Relaxed structures: GeBiInTe4

In GeBiInTe4 at 2 GPa, every Te atom was replaced by S or Se. Each began in the structure of GeBiInTe4, and the atoms and the lattice relaxed at 2 GPa within its symmetry.

GeBiInS4 (I-4m2), at 2 GPa, relaxed in PBE (Quantum ESPRESSO):
{"group": "I-4m2", "cell": {"a": 5.502, "c": 10.679}, "sites": [["Bi", "2b", 0, 0, 0.5], ["Ge", "2a", 0, 0, 0], ["In", "2d", 0, 0.5, 0.75], ["S", "4e", 0, 0, 0.2412], ["S", "4f", 0, 0.5, 0.5096]]}

GeBiInSe4 (I-4m2), at 2 GPa, relaxed in PBE (Quantum ESPRESSO):
{"group": "I-4m2", "cell": {"a": 5.742, "c": 11.099}, "sites": [["Bi", "2b", 0, 0, 0.5], ["Ge", "2a", 0, 0, 0], ["In", "2d", 0, 0.5, 0.75], ["Se", "4e", 0, 0, 0.2408], ["Se", "4f", 0, 0.5, 0.5057]]}
